Ca2La (Fd-3m)

This crystal was derived from Mg2La (Fd-3m) by replacing Mg by Ca.

We optimised the atoms and lattice with plane-wave r2SCAN in VASP, keeping the symmetry. For comparison we relaxed it with PBEsol (VASP) and the machine-learned potential PET-OMAD-S.

Computing times, on virtual CPUs of a shared server
Method | k-points | Work | Runs | Total CPU time
r2SCAN (VASP) | 8×8×8 | 5 cells of 6 atoms, relaxed | 23 | 83 min
PBEsol (VASP) | 8×8×8 | 5 cells of 6 atoms, relaxed, some with phonons | 32 | 4.4 h
MS2 (VASP) | 8×8×8 | 2 cells of 6 atoms, relaxed | 10 | 4.6 h
PET-OMAD-S | n/a | 5 cells of 6 atoms, relaxed, some with phonons and elastic constants | 34 | under 20 s
This crystal was computed as one of a series. A total includes any relaxation, mostly from another method's geometry, and further runs for band edges, spin states, other properties or references, whose cells and meshes can differ.

A machine-learned potential finds that this structure, once disturbed, distorts and gains at least 156 meV per atom. The density of states is a broadened average over interpolated bands, and can be 20% or more from the value at the Fermi level itself.

The crystal is cubic (Fd-3m). Its primitive cell in extended XYZ format, in Å:
6
Lattice="0 5.1012 5.1012 5.1012 0 5.1012 5.1012 5.1012 0" pbc="T T T"
Ca 3.826 3.826 6.377
Ca 3.826 6.377 3.826
Ca 6.377 6.377 6.377
Ca 6.377 3.826 3.826
La 2.551 2.551 2.551
La 0 0 0

Property | Method and value
Formation energy (eV/atom) | r2SCAN gives 0.264, PBEsol gives 0.295, PET-OMAD-S gives 0.310
Volume per atom (Å³) | r2SCAN gives 44.25, PBEsol gives 40.73, PET-OMAD-S gives 39.97
Bulk modulus (GPa) | PET-OMAD-S gives 46
Density of states at E_F (states/eV per atom) | r2SCAN gives 2.46, PBEsol gives 2.71
Highest phonon at Γ (cm⁻¹) | PBEsol gives 247, PET-OMAD-S gives 326

It has no band gap in r2SCAN, and the states at the Fermi level are mainly La d and Ca d.

At 0 K, PBEsol finds it unstable, with imaginary vibration at the zone centre (down to 33i cm⁻¹). In r2SCAN it is unstable against its elements.